NaVS3 (R3c)

NaVS3 was derived from NaNbS3 (R3c; itself made from LiNbO3 by substitution) by replacing Nb by V.

How was it computed?
GPAW relaxed the cell in PBEsol, with GPAW's PBE PAW data sets, plane waves to 550 eV, Gaussian smearing of 0.02 eV. That geometry also served for mBJ (VASP). A copy was also relaxed with the machine-learned potential SevenNet-0+D3(BJ).

Computing times, on virtual CPUs of a shared server
Method | k-points | One run
PBEsol (GPAW) | 5×5×5 | 3.7 min on 2 CPUs
mBJ (VASP) | 5×5×5 | not given
SevenNet-0+D3(BJ) | n/a | under 1 s on 1 CPU
One run is the wall time to compute the 10-atom cell from scratch, at fixed geometry with those k-points, plus any analysis of its bands, orbitals and charges, which differs between methods.

A machine-learned potential finds that this structure, once disturbed, distorts and gains at least 124 meV per atom. The formation energy's elemental references include the S8 molecule.

Where are the atoms?
The crystal is trigonal, R3c (No. 161, hexagonal axes), with a = 6.469 Å, c = 15.672 Å. Its sites are Na 6a (0, 0, 0.2656); S 18b (0.2457, 0.3293, 0.0928); V 6a (0, 0, 0.4843). Na has 3 S at 2.71 Å; V has 6 S at 2.16 to 2.56 Å.

What is known of its stability?
At 0 K, SevenNet-0+D3(BJ) finds it unstable against strain.

What does the calculation predict?
Band gap (eV): PBEsol gives 0.28, mBJ gives 0.49
Formation energy (eV/atom): PBEsol gives −0.754, SevenNet-0+D3(BJ) gives −0.777
Volume per atom (Å³): PBEsol gives 18.93, SevenNet-0+D3(BJ) gives 19.55